Relaxed structures: Nb2MnIn

Biaxial strain was applied to Nb2MnIn in the (001) plane. Positive strain is tensile. Indices refer to the conventional cell of the ordered crystal (P4/mmm). The atoms and the rest of the lattice relaxed, so that the only stress is the imposed one.

Nb2MnIn (P4/mmm), relaxed in PBEsol (VASP):
{"group": "P4/mmm", "cell": {"a": 2.932, "c": 7.707}, "sites": [["In", "1d", 0.5, 0.5, 0.5], ["Mn", "1c", 0.5, 0.5, 0], ["Nb", "2g", 0, 0, 0.2015]]}

Nb2MnIn (P4/mmm), -0.5% biaxial strain in the (001) plane, relaxed in r2SCAN (VASP):
{"group": "P4/mmm", "cell": {"a": 2.94, "c": 7.813}, "sites": [["In", "1d", 0.5, 0.5, 0.5], ["Mn", "1c", 0.5, 0.5, 0], ["Nb", "2g", 0, 0, 0.2008]]}

Nb2MnIn (P4/mmm), -0.5% biaxial strain in the (001) plane, relaxed in PBEsol (VASP):
{"group": "P4/mmm", "cell": {"a": 2.918, "c": 7.737}, "sites": [["In", "1d", 0.5, 0.5, 0.5], ["Mn", "1c", 0.5, 0.5, 0], ["Nb", "2g", 0, 0, 0.2014]]}

Nb2MnIn (P4/mmm), -1% biaxial strain in the (001) plane, relaxed in r2SCAN (VASP):
{"group": "P4/mmm", "cell": {"a": 2.925, "c": 7.842}, "sites": [["In", "1d", 0.5, 0.5, 0.5], ["Mn", "1c", 0.5, 0.5, 0], ["Nb", "2g", 0, 0, 0.2007]]}

Nb2MnIn (P4/mmm), -1% biaxial strain in the (001) plane, relaxed in PBEsol (VASP):
{"group": "P4/mmm", "cell": {"a": 2.903, "c": 7.767}, "sites": [["In", "1d", 0.5, 0.5, 0.5], ["Mn", "1c", 0.5, 0.5, 0], ["Nb", "2g", 0, 0, 0.2013]]}

Nb2MnIn (P4/mmm), -1.5% biaxial strain in the (001) plane, relaxed in r2SCAN (VASP):
{"group": "P4/mmm", "cell": {"a": 2.911, "c": 7.871}, "sites": [["In", "1d", 0.5, 0.5, 0.5], ["Mn", "1c", 0.5, 0.5, 0], ["Nb", "2g", 0, 0, 0.2005]]}

Nb2MnIn (P4/mmm), -1.5% biaxial strain in the (001) plane, relaxed in PBEsol (VASP):
{"group": "P4/mmm", "cell": {"a": 2.888, "c": 7.797}, "sites": [["In", "1d", 0.5, 0.5, 0.5], ["Mn", "1c", 0.5, 0.5, 0], ["Nb", "2g", 0, 0, 0.2012]]}

Nb2MnIn (P4/mmm), -1.5% biaxial strain in the (001) plane, other dimensions held, relaxed in r2SCAN (VASP):
{"group": "P4/mmm", "cell": {"a": 2.911, "c": 7.784}, "sites": [["In", "1d", 0.5, 0.5, 0.5], ["Mn", "1c", 0.5, 0.5, 0], ["Nb", "2g", 0, 0, 0.2016]]}

Nb2MnIn (P4/mmm), -1.5% biaxial strain in the (001) plane, other dimensions held, relaxed in PBEsol (VASP):
{"group": "P4/mmm", "cell": {"a": 2.888, "c": 7.707}, "sites": [["In", "1d", 0.5, 0.5, 0.5], ["Mn", "1c", 0.5, 0.5, 0], ["Nb", "2g", 0, 0, 0.2023]]}
